Relaxed structures: Ga3P3H2

In Ga3P3H2, one P atom in 12 (site 3 of 3) was replaced by Ge, As or Te. All runs used one cell of 32 atoms, in which the atoms and the lattice relaxed.

Ge substituting for P (site 3 of 3) in Ga3P3H2 (R3m), 1 in 12, spin-polarized, relaxed in PBE+D3(BJ) (VASP):
{"group": "R3m", "cell": {"a": 7.725, "c": 32.576}, "sites": [["Ga", "3a", 0, 0, 0.0803], ["Ga", "3a", 0, 0, 0.1552], ["Ga", "3a", 0, 0, 0.9194], ["Ga", "9b", 0, 0.5, 0.0786], ["Ga", "9b", 0.0026, 0.5013, 0.9199], ["Ga", "9b", 0.1669, 0.3338, 0.4875], ["Ge", "3a", 0, 0, 0.2837], ["H", "3a", 0, 0, 0.331], ["H", "3a", 0, 0, 0.6763], ["H", "9b", 0.0094, 0.5047, 0.6771], ["H", "9b", 0.1673, 0.3347, 0.6532], ["P", "3a", 0, 0, 0.7199], ["P", "3a", 0, 0, 0.8479], ["P", "9b", 0.001, 0.5005, 0.2763], ["P", "9b", 0.0026, 0.5013, 0.7207], ["P", "9b", 0.1676, 0.3352, 0.182]]}

As substituting for P (site 3 of 3) in Ga3P3H2 (R3m), 1 in 12, relaxed in PBE+D3(BJ) (VASP):
{"group": "R3m", "cell": {"a": 7.753, "c": 32.133}, "sites": [["As", "3a", 0, 0, 0.7198], ["Ga", "3a", 0, 0, 0.0795], ["Ga", "3a", 0, 0, 0.8443], ["Ga", "3a", 0, 0, 0.9206], ["Ga", "9b", 0, 0.5, 0.8451], ["Ga", "9b", 0.0001, 0.5001, 0.9217], ["Ga", "9b", 0.0061, 0.5031, 0.0794], ["H", "3a", 0, 0, 0.3249], ["H", "3a", 0, 0, 0.6724], ["H", "9b", 0.1673, 0.3346, 0.0109], ["H", "9b", 0.1695, 0.339, 0.6578], ["P", "3a", 0, 0, 0.1519], ["P", "3a", 0, 0, 0.2806], ["P", "9b", 0.0004, 0.5002, 0.7218], ["P", "9b", 0.0008, 0.5004, 0.1518], ["P", "9b", 0.1673, 0.3346, 0.6135]]}

Te substituting for P (site 3 of 3) in Ga3P3H2 (R3m), 1 in 12, relaxed in PBE+D3(BJ) (VASP):
{"group": "R3m", "cell": {"a": 7.754, "c": 32.925}, "sites": [["Ga", "3a", 0, 0, 0.0777], ["Ga", "3a", 0, 0, 0.1524], ["Ga", "3a", 0, 0, 0.917], ["Ga", "9b", 0.1668, 0.3335, 0.487], ["Ga", "9b", 0.1681, 0.3362, 0.412], ["Ga", "9b", 0.1682, 0.3364, 0.2492], ["H", "3a", 0, 0, 0.3756], ["H", "3a", 0, 0, 0.6762], ["H", "9b", 0.0045, 0.5022, 0.3164], ["H", "9b", 0.1672, 0.3343, 0.0107], ["P", "3a", 0, 0, 0.7194], ["P", "3a", 0, 0, 0.8463], ["P", "9b", 0.0008, 0.5004, 0.2733], ["P", "9b", 0.0013, 0.5006, 0.8456], ["P", "9b", 0.1682, 0.3365, 0.0539], ["Te", "3a", 0, 0, 0.291]]}
